Relaxed structures: In5NAs3Sb

In In5NAs3Sb, every In atom was replaced by Al or Ga. Each began in the structure of In5NAs3Sb, and the atoms and the lattice relaxed within its symmetry.

In5NAs3Sb (R3m), relaxed in PBEsol (VASP):
{"group": "R3m", "cell": {"a": 4.198, "c": 52.384}, "sites": [["As", "3a", 0, 0, 0.3942], ["As", "3a", 0, 0, 0.6082], ["As", "3a", 0, 0, 0.7957], ["In", "3a", 0, 0, 0.0422], ["In", "3a", 0, 0, 0.2572], ["In", "3a", 0, 0, 0.4439], ["In", "3a", 0, 0, 0.6592], ["In", "3a", 0, 0, 0.8452], ["N", "3a", 0, 0, 0.001], ["Sb", "3a", 0, 0, 0.2032]]}

Al5NAs3Sb (Cm), unstable to distortion according to a learned potential, relaxed in r2SCAN (VASP):
{"group": "Cm", "cell": {"a": 7.186, "b": 3.8, "c": 16.08, "beta": 93.92}, "sites": [["Al", "2a", 0.0189, 0.5, 0.6677], ["Al", "2a", 0.1612, 0, 0.4634], ["Al", "2a", 0.3106, 0.5, 0.2268], ["Al", "2a", 0.3823, 0.5, 0.8747], ["Al", "2a", 0.4287, 0, 0.0237], ["As", "2a", 0.0483, 0.5, 0.8199], ["As", "2a", 0.187, 0, 0.6153], ["As", "2a", 0.4778, 0, 0.1757], ["N", "2a", 0.4054, 0.5, 0.9906], ["Sb", "2a", 0.3298, 0.5, 0.3923]]}

Ga5NAs3Sb (R3m), unstable to distortion according to a learned potential, relaxed in PBEsol (VASP):
{"group": "R3m", "cell": {"a": 3.917, "c": 48.43}, "sites": [["As", "3a", 0, 0, 0.3938], ["As", "3a", 0, 0, 0.6082], ["As", "3a", 0, 0, 0.7953], ["Ga", "3a", 0, 0, 0.0419], ["Ga", "3a", 0, 0, 0.2576], ["Ga", "3a", 0, 0, 0.4438], ["Ga", "3a", 0, 0, 0.6594], ["Ga", "3a", 0, 0, 0.8451], ["N", "3a", 0, 0, 0.0019], ["Sb", "3a", 0, 0, 0.2028]]}

Ga5NAs3Sb (Cm), held on the lattice of In5NAs3Sb, relaxed in PBEsol (VASP) (doubtful: a control may not isolate what it is meant to, or may not be quite as described):
{"group": "Cm", "cell": {"a": 7.271, "b": 4.197, "c": 17.635, "beta": 97.9}, "sites": [["As", "2a", 0.0777, 0.5, 0.8172], ["As", "2a", 0.1884, 0, 0.6155], ["As", "2a", 0.4236, 0, 0.1771], ["Ga", "2a", 0.0362, 0.5, 0.6691], ["Ga", "2a", 0.1557, 0, 0.4677], ["Ga", "2a", 0.2721, 0.5, 0.2274], ["Ga", "2a", 0.4045, 0, 0.0202], ["Ga", "2a", 0.4285, 0.5, 0.8728], ["N", "2a", 0.4607, 0.5, 0.9848], ["Sb", "2a", 0.3026, 0.5, 0.3983]]}

Ga5NAs3Sb (Cm), held on the lattice of In5NAs3Sb, relaxed in r2SCAN (VASP) (doubtful: a control may not isolate what it is meant to, or may not be quite as described):
{"group": "Cm", "cell": {"a": 7.315, "b": 4.223, "c": 17.641, "beta": 97.93}, "sites": [["As", "2a", 0.0756, 0.5, 0.8171], ["As", "2a", 0.188, 0, 0.6155], ["As", "2a", 0.4256, 0, 0.1773], ["Ga", "2a", 0.0351, 0.5, 0.6689], ["Ga", "2a", 0.1558, 0, 0.4674], ["Ga", "2a", 0.2735, 0.5, 0.2274], ["Ga", "2a", 0.4091, 0, 0.021], ["Ga", "2a", 0.4256, 0.5, 0.872], ["N", "2a", 0.4579, 0.5, 0.9843], ["Sb", "2a", 0.3037, 0.5, 0.3992]]}
